Crystal record: LaCuHf2N4 (Cmcm)

The starting structure is a calculated one from the Alexandria database (agm004778797).

How was it computed?
HSE06: hybrid DFT (our DFT code), gave the structure
r2SCAN: meta-GGA DFT (our DFT code), relaxed for itself
r2SCAN+SOC: meta-GGA DFT (our DFT code), relaxed for itself

Computing times, on virtual CPUs of a shared AMD EPYC server
Method | k-points | One run
HSE06 (our DFT code) | 6×6×2 | 95 s on 4 CPUs
r2SCAN (our DFT code) | 8×8×2 | 1.8 min on 1 CPU
r2SCAN+SOC (our DFT code) | 8×8×2 | 80 s on 4 CPUs
HISS (our DFT code) | 6×6×2 | 64 s on 4 CPUs
One run is the wall time to compute the 16-atom cell from scratch, at fixed geometry with those k-points, plus any analysis of its bands, orbitals and charges, which differs between methods. Semilocal runs correct the energies, forces and stresses of HSE06 (our DFT code) and HISS (our DFT code) for a coarse k-mesh, and a single run's time leaves them out.

The HSE06 k-mesh is coarse, which can put its gap about 0.05 eV off.

Where are the atoms?
data_LaCuHf2N4
_symmetry_space_group_name_H-M 'Cmcm'
_symmetry_Int_Tables_number 63
_cell_length_a 3.302
_cell_length_b 10.932
_cell_length_c 11.21
_cell_angle_alpha 90
_cell_angle_beta 90
_cell_angle_gamma 90
loop_
_atom_site_label
_atom_site_fract_x
_atom_site_fract_y
_atom_site_fract_z
N1 0 0 0
N2 0 0.5561 0.25
N3 0 0.2634 0.1046
Cu1 0 0.1621 0.25
La1 0 0.1031 0.75
Hf1 0 0.6344 0.0559

What is known of its stability?
At 0 K, PBEsol in our DFT code finds no imaginary vibration at the zone centre.

What does the calculation predict?
Property | Method and value
Band gap (eV) | HSE06 gives 1.09, r2SCAN gives 0.43, r2SCAN+SOC gives 0.43
Formation energy (eV/atom) | HSE06 gives −1.378, r2SCAN gives −1.513, r2SCAN+SOC gives −1.510
Volume per atom (Å³) | HSE06 gives 12.64, r2SCAN gives 12.67, r2SCAN+SOC gives 12.66
Bulk modulus (GPa) | HSE06 gives 203, r2SCAN gives 205
Harmonic-mean electron mass (m_e) | r2SCAN gives 0.591, r2SCAN+SOC gives 0.607

In HSE06 the gap is indirect. The hybrid HISS in our DFT code disagrees on the band gap, giving 1.46 eV. SOGGA typically makes a semiconductor's gap 1.2 eV too narrow. SOGGA in the program VASP disagrees on the band gap, giving 0.10 eV.